Triclinic SnGeBi4Te8 from first principles

The starting structure is that of GeBi2Te4 (R-3m), with 1/2 of the Ge replaced by Sn in one ordered arrangement.

The geometry is from rVV10 (our DFT code, 420 eV cutoff) under symmetry constraints. Single-point runs followed with the hybrid HSE06@PBE (GPAW).

Computing times, on virtual CPUs of a shared Intel Xeon (Granite Rapids) server
Method | k-points | One run
rVV10 (our DFT code) | 5×3×2 | 82 s on 4 CPUs
SCAN (VASP) | 5×3×2 | not given
HSE06@PBE (GPAW) | 3×2×1 | not given
One run is the wall time to compute the 14-atom cell from scratch, at fixed geometry with those k-points, plus any analysis of its bands, orbitals and charges, which differs between methods.

The relaxed crystal lies within 0.1 Å of the higher symmetry C2/m. In a test of crystals so near a higher symmetry, about one in twenty had stopped over 1 meV per atom short of its minimum. Spin-orbit coupling is left out of the properties listed below, though the crystal holds Bi and Te. The geometry comes from the rVV10 functional, which tends to make lattice constants too large, by up to about 3%.

Property | Method and value
Band gap (eV) | rVV10 gives 0.41, HSE06@PBE gives 0.76
Formation energy (eV/atom) | rVV10 gives −0.218
Volume per atom (Å³) | rVV10 gives 34.78
Harmonic-mean electron mass (m_e) | rVV10 gives 0.118
Harmonic-mean hole mass (m_e) | rVV10 gives 0.10

In rVV10 the gap is direct; the valence edge is mainly Te p; the conduction edge is mainly Bi p and Ge p.

data_SnGeBi4Te8
_symmetry_space_group_name_H-M 'P-1'
_symmetry_Int_Tables_number 2
_cell_length_a 4.471
_cell_length_b 7.757
_cell_length_c 14.275
_cell_angle_alpha 84.67
_cell_angle_beta 81.08
_cell_angle_gamma 89.97
loop_
_atom_site_label
_atom_site_fract_x
_atom_site_fract_y
_atom_site_fract_z
Ge1 0.5 0.5 0
Sn1 0 0 0
Te1 0.1987 0.0703 0.6003
Te2 0.3005 0.4351 0.4015
Te3 0.4357 0.1546 0.1293
Te4 0.0624 0.3642 0.8747
Bi1 0.3629 0.7853 0.2756
Bi2 0.8618 0.2879 0.278

Sn has 6 Te at 3.19 Å; Ge has 6 Te at 3.09 to 3.10 Å; Bi has 6 Te at 3.10 to 3.37 Å.